CrCuAl (P4/nmm)

The starting structure is a calculated one from the Alexandria database (agm005637846).

Method
r2SCAN: meta-GGA DFT (our DFT code), gave the structure
HSE06: hybrid DFT (our DFT code), at the r2SCAN geometry
PBEsol: plane-wave DFT (our DFT code), relaxed for itself
SevenNet-l3i5: machine-learned potential, relaxed for itself

Computing times, on virtual CPUs of a shared AMD EPYC server
Method | k-points | One run
r2SCAN (our DFT code) | 14×14×5 | 35 s on 1 CPU
r2SCAN (VASP) | 14×14×5 | not given
PBEsol (our DFT code) | 14×14×5 | 24 s on 1 CPU
MS-PBEl (VASP) | 14×14×5 | not given
r2SCAN+rVV10 (our DFT code) | 14×14×5 | 67 s on 1 CPU
HSE06 (our DFT code) | 13×13×5 | 36 s on 8 CPUs
HSE12s (our DFT code) | 13×13×5 | 37 s on 8 CPUs
SevenNet-l3i5 | n/a | under 1 s on 1 CPU
PBEsol+DMFT (w2dynamics) | 16×16×6 | not given
One run is the wall time to compute the 6-atom cell from scratch, at fixed geometry with those k-points, plus any analysis of its bands, orbitals and charges, which differs between methods. DMFT's k-points and times are for primitive cells, which can have fewer atoms, and one run covers its bands and all the iterations of its loop.

The properties listed below are for a state with no moment on Cr. HSE06 tends to make a metal's bands too wide and its moments too large, so a GGA is often nearer to measurement. The density of states is a broadened average over interpolated bands, and can be 20% or more from the value at the Fermi level itself.

Structure
The crystal is tetragonal, P4/nmm (No. 129, origin choice 1), with a = 2.942 Å, c = 8.515 Å. Its sites are Al 2c (0, 1/2, 0.252); Cr 2c (1/2, 0, 0.067); Cu 2c (1/2, 0, 0.416).

Properties
Property | r2SCAN | HSE06 | PBEsol | SevenNet-l3i5
Formation energy (eV/atom) | −0.102 | n/a | −0.169 | −0.222
Volume per atom (Å³) | 12.29 | n/a | 12.17 | 12.86
Bulk modulus (GPa) | n/a | n/a | 173 | 150
Density of states at E_F (states/eV per atom) | 0.35 | 0.27 | 0.42 | n/a
Shear modulus (GPa) | n/a | n/a | 95 | 34
Debye temperature from elasticity (K) | n/a | n/a | 550 | 339
Highest phonon at Γ (cm⁻¹) | n/a | n/a | 382 | 372

It has no band gap in r2SCAN, and the states at the Fermi level are mainly Cr d. It has none in HSE06 or HSE12s either. Dynamical mean-field theory (PBEsol+DMFT in w2dynamics; U = 4.5 eV and J = 0.7 eV on Cr d) describes the paramagnet at 600 K. Such results depend on U and J. The paramagnet is a Fermi liquid. It has a mass enhancement of 1.2 and no large unscreened d moment.

Stability
At 0 K, PBEsol finds no imaginary vibration at the zone centre.